Crystal record: TiMoGe2 (P4mm)

The starting structure is that of TiCu (P4/nmm), with Cu replaced by Ge and half of the Ti replaced by Mo in one ordered arrangement.

Method
We optimised the atoms and lattice with plane-wave PBEsol, keeping the symmetry. For comparison we relaxed it with the machine-learned potential PET-OMAD-S.

Computing times, on virtual CPUs of a shared Intel Xeon (Granite Rapids) server
Method | k-points | One run
PBEsol | 11×11×7 | 37 s on 1 CPU
r2SCAN | 11×11×7 | 72 s on 1 CPU
PET-OMAD-S | n/a | under 1 s on 1 CPU
One run is the wall time to compute the 4-atom cell from scratch, at fixed geometry with those k-points, plus any analysis of its bands, orbitals and charges, which differs between methods.

The plasma energy is the unscreened one, from the bands' slopes on the Fermi surface, which was sampled on a fine grid of its own, and not on the k-mesh. It is not the plasmon's energy, which is shifted by transitions between bands. Among metals that have been measured, Drude fits to optical data mostly come within 10% of such values for simple and noble metals. They are up to about 40% lower for transition metals and their compounds, and lower still for strongly correlated ones. The mean over directions is a root mean square, and can be far from the value in any one direction: here the values in the basal plane and along c differ by a factor of up to 2.0. The resistivity is only the part that phonons cause in a perfect, ordered crystal, by the Boltzmann equation with harmonic phonons and no thermal expansion. In tests, half of 39 compounds measured 1.2 to 2 times PBEsol's, in part from their defects. A third measured more, carbides often several times as much, and a few somewhat less. The mean over directions is the inverse of the mean conductivity, and is near a polycrystal's value.

Structure
data_TiMoGe2
_symmetry_space_group_name_H-M 'P4mm'
_symmetry_Int_Tables_number 99
_cell_length_a 3.364
_cell_length_b 3.364
_cell_length_c 5.373
_cell_angle_alpha 90
_cell_angle_beta 90
_cell_angle_gamma 90
loop_
_atom_site_label
_atom_site_fract_x
_atom_site_fract_y
_atom_site_fract_z
Ti1 0.5 0.5 0.6298
Ge1 0 0 0.8655
Ge2 0.5 0.5 0.1389
Mo1 0 0 0.3658

Properties
Property | Method and value
Formation energy (eV/atom) | PBEsol gives −0.363, PET-OMAD-S gives −0.357
Volume per atom (Å³) | PBEsol gives 15.20, PET-OMAD-S gives 15.21
Resistivity from phonons at 300 K (mean over directions), in μΩ cm | PBEsol gives 15.2
Drude plasma energy (mean over directions), in eV | PBEsol gives 5.07

It has no band gap in PBEsol, and the states at the Fermi level are mainly Ti d and Mo d.

Stability
At 0 K, PBEsol finds no imaginary vibration in a supercell of 72 atoms.